Relaxed structures: Cu6MoO8

In Cu6MoO8, one O atom in 16 was replaced by N, P or As. All runs used one cell of 30 atoms, in which the atoms and the lattice relaxed.

N substituting for O in Cu6MoO8 (Pm-3), 1 in 16, spin-polarized, relaxed in r2SCAN:
{"group": "R3", "cell": {"a": 7.668, "c": 18.865}, "sites": [["Cu", "9b", 0.0029, 0.7543, 0.8732], ["Cu", "9b", 0.0062, 0.7525, 0.3742], ["Cu", "9b", 0.0852, 0.4139, 0.2926], ["Cu", "9b", 0.0879, 0.4194, 0.7926], ["Mo", "3a", 0, 0, 0.0047], ["Mo", "3a", 0, 0, 0.4992], ["N", "3a", 0, 0, 0.11], ["O", "3a", 0, 0, 0.3833], ["O", "3a", 0, 0, 0.6123], ["O", "3a", 0, 0, 0.8785], ["O", "9b", 0.0308, 0.5129, 0.1294], ["O", "9b", 0.0386, 0.5214, 0.6293], ["O", "9b", 0.1719, 0.348, 0.7075], ["O", "9b", 0.1729, 0.8224, 0.2052]]}

N substituting for O in Cu6MoO8 (Pm-3), 1 in 16, spin-polarized, relaxed in PBEsol (doubtful):
{"group": "R3", "cell": {"a": 7.637, "c": 18.868}, "sites": [["Cu", "9b", 0.0055, 0.7573, 0.8724], ["Cu", "9b", 0.0071, 0.7537, 0.3724], ["Cu", "9b", 0.0855, 0.4122, 0.2935], ["Cu", "9b", 0.0887, 0.4202, 0.794], ["Mo", "3a", 0, 0, 0.0091], ["Mo", "3a", 0, 0, 0.5013], ["N", "3a", 0, 0, 0.108], ["O", "3a", 0, 0, 0.3735], ["O", "3a", 0, 0, 0.6051], ["O", "3a", 0, 0, 0.8643], ["O", "9b", 0.0585, 0.5281, 0.1314], ["O", "9b", 0.0607, 0.532, 0.6311], ["O", "9b", 0.165, 0.8297, 0.2093], ["O", "9b", 0.1659, 0.3339, 0.7089]]}

P substituting for O in Cu6MoO8 (Pm-3), 1 in 16, spin-polarized, relaxed in r2SCAN:
{"group": "R3", "cell": {"a": 7.633, "c": 19.652}, "sites": [["Cu", "9b", 0.0082, 0.2436, 0.631], ["Cu", "9b", 0.019, 0.7454, 0.8676], ["Cu", "9b", 0.0686, 0.3973, 0.7941], ["Cu", "9b", 0.0826, 0.6815, 0.0354], ["Mo", "3a", 0, 0, 0.4829], ["Mo", "3a", 0, 0, 0.9809], ["O", "3a", 0, 0, 0.3813], ["O", "3a", 0, 0, 0.6568], ["O", "3a", 0, 0, 0.8813], ["O", "9b", 0.0195, 0.51, 0.6204], ["O", "9b", 0.0252, 0.5407, 0.1198], ["O", "9b", 0.1892, 0.4273, 0.2067], ["O", "9b", 0.195, 0.4088, 0.7065], ["P", "3a", 0, 0, 0.1717]]}

P substituting for O in Cu6MoO8 (Pm-3), 1 in 16, spin-polarized, relaxed in PBEsol (doubtful):
{"group": "R3", "cell": {"a": 7.571, "c": 19.724}, "sites": [["Cu", "9b", 0.0081, 0.2449, 0.6312], ["Cu", "9b", 0.0322, 0.7429, 0.8668], ["Cu", "9b", 0.0645, 0.3971, 0.7931], ["Cu", "9b", 0.0797, 0.679, 0.0366], ["Mo", "3a", 0, 0, 0.483], ["Mo", "3a", 0, 0, 0.979], ["O", "3a", 0, 0, 0.3828], ["O", "3a", 0, 0, 0.6546], ["O", "3a", 0, 0, 0.8852], ["O", "9b", 0.0175, 0.5423, 0.1199], ["O", "9b", 0.0184, 0.5137, 0.6214], ["O", "9b", 0.1777, 0.4271, 0.205], ["O", "9b", 0.1968, 0.4195, 0.7065], ["P", "3a", 0, 0, 0.174]]}

As substituting for O in Cu6MoO8 (Pm-3), 1 in 16, spin-polarized, relaxed in r2SCAN (doubtful):
{"group": "R3", "cell": {"a": 7.733, "c": 19.186}, "sites": [["As", "3a", 0, 0, 0.1815], ["Cu", "9b", 0.0104, 0.245, 0.6313], ["Cu", "9b", 0.0106, 0.7455, 0.8669], ["Cu", "9b", 0.0644, 0.3957, 0.7949], ["Cu", "9b", 0.0839, 0.6811, 0.0344], ["Mo", "3a", 0, 0, 0.4828], ["Mo", "3a", 0, 0, 0.9823], ["O", "3a", 0, 0, 0.3785], ["O", "3a", 0, 0, 0.6542], ["O", "3a", 0, 0, 0.8794], ["O", "9b", 0.0231, 0.5354, 0.1183], ["O", "9b", 0.0245, 0.5105, 0.6199], ["O", "9b", 0.184, 0.4144, 0.2056], ["O", "9b", 0.198, 0.4096, 0.709]]}

As substituting for O in Cu6MoO8 (Pm-3), 1 in 16, spin-polarized, relaxed in PBEsol:
{"group": "R3", "cell": {"a": 7.656, "c": 19.456}, "sites": [["As", "3a", 0, 0, 0.182], ["Cu", "9b", 0.0088, 0.2441, 0.6317], ["Cu", "9b", 0.0287, 0.7461, 0.8662], ["Cu", "9b", 0.0594, 0.392, 0.7928], ["Cu", "9b", 0.0806, 0.68, 0.0355], ["Mo", "3a", 0, 0, 0.4828], ["Mo", "3a", 0, 0, 0.9803], ["O", "3a", 0, 0, 0.3826], ["O", "3a", 0, 0, 0.6547], ["O", "3a", 0, 0, 0.8853], ["O", "9b", 0.0174, 0.5433, 0.1192], ["O", "9b", 0.0188, 0.5114, 0.6206], ["O", "9b", 0.1774, 0.4275, 0.2042], ["O", "9b", 0.1998, 0.4217, 0.707]]}
